Relaxed structures: LaCo2B2

Biaxial strain was applied to LaCo2B2 in the (001) plane. Positive strain is tensile. The atoms and the rest of the lattice relaxed, so that the only stress is the imposed one.

LaCo2B2 (I4/mmm), -0.8% biaxial strain in the (001) plane, relaxed in r2SCAN (VASP):
{"group": "I4/mmm", "cell": {"a": 3.554, "c": 10.326}, "sites": [["B", "4e", 0, 0, 0.3318], ["Co", "4d", 0, 0.5, 0.25], ["La", "2a", 0, 0, 0]]}

LaCo2B2 (I4/mmm), -0.8% biaxial strain in the (001) plane, relaxed in PBEsol (VASP):
{"group": "I4/mmm", "cell": {"a": 3.531, "c": 10.18}, "sites": [["B", "4e", 0, 0, 0.3348], ["Co", "4d", 0, 0.5, 0.25], ["La", "2a", 0, 0, 0]]}

LaCo2B2 (I4/mmm), -0.8% biaxial strain in the (001) plane, relaxed in LDA (CP2K):
{"group": "I4/mmm", "cell": {"a": 3.504, "c": 10.207}, "sites": [["B", "4e", 0, 0, 0.333], ["Co", "4d", 0, 0.5, 0.25], ["La", "2a", 0, 0, 0]]}

LaCo2B2 (I4/mmm), +0.8% biaxial strain in the (001) plane, relaxed in r2SCAN (VASP):
{"group": "I4/mmm", "cell": {"a": 3.612, "c": 10.192}, "sites": [["B", "4e", 0, 0, 0.3306], ["Co", "4d", 0, 0.5, 0.25], ["La", "2a", 0, 0, 0]]}

LaCo2B2 (I4/mmm), +0.8% biaxial strain in the (001) plane, relaxed in PBEsol (VASP):
{"group": "I4/mmm", "cell": {"a": 3.588, "c": 10.038}, "sites": [["B", "4e", 0, 0, 0.3337], ["Co", "4d", 0, 0.5, 0.25], ["La", "2a", 0, 0, 0]]}

LaCo2B2 (I4/mmm), +0.8% biaxial strain in the (001) plane, relaxed in LDA (CP2K):
{"group": "I4/mmm", "cell": {"a": 3.56, "c": 10.067}, "sites": [["B", "4e", 0, 0, 0.3317], ["Co", "4d", 0, 0.5, 0.25], ["La", "2a", 0, 0, 0]]}

LaCo2B2 (I4/mmm), +1.6% biaxial strain in the (001) plane, relaxed in r2SCAN (VASP):
{"group": "I4/mmm", "cell": {"a": 3.64, "c": 10.131}, "sites": [["B", "4e", 0, 0, 0.3301], ["Co", "4d", 0, 0.5, 0.25], ["La", "2a", 0, 0, 0]]}

LaCo2B2 (I4/mmm), +1.6% biaxial strain in the (001) plane, relaxed in PBEsol (VASP):
{"group": "I4/mmm", "cell": {"a": 3.616, "c": 9.973}, "sites": [["B", "4e", 0, 0, 0.3331], ["Co", "4d", 0, 0.5, 0.25], ["La", "2a", 0, 0, 0]]}

LaCo2B2 (I4/mmm), +1.6% biaxial strain in the (001) plane, relaxed in LDA (CP2K):
{"group": "I4/mmm", "cell": {"a": 3.589, "c": 10.0}, "sites": [["B", "4e", 0, 0, 0.3311], ["Co", "4d", 0, 0.5, 0.25], ["La", "2a", 0, 0, 0]]}

LaCo2B2 (I4/mmm), +1.6% biaxial strain in the (001) plane, other dimensions held, relaxed in r2SCAN (VASP):
{"group": "I4/mmm", "cell": {"a": 3.64, "c": 10.256}, "sites": [["B", "4e", 0, 0, 0.3292], ["Co", "4d", 0, 0.5, 0.25], ["La", "2a", 0, 0, 0]]}

LaCo2B2 (I4/mmm), +1.6% biaxial strain in the (001) plane, other dimensions held, relaxed in PBEsol (VASP):
{"group": "I4/mmm", "cell": {"a": 3.616, "c": 10.107}, "sites": [["B", "4e", 0, 0, 0.332], ["Co", "4d", 0, 0.5, 0.25], ["La", "2a", 0, 0, 0]]}

LaCo2B2 (I4/mmm), +1.6% biaxial strain in the (001) plane, other dimensions held, relaxed in LDA (CP2K):
{"group": "I4/mmm", "cell": {"a": 3.589, "c": 10.136}, "sites": [["B", "4e", 0, 0, 0.3301], ["Co", "4d", 0, 0.5, 0.25], ["La", "2a", 0, 0, 0]]}
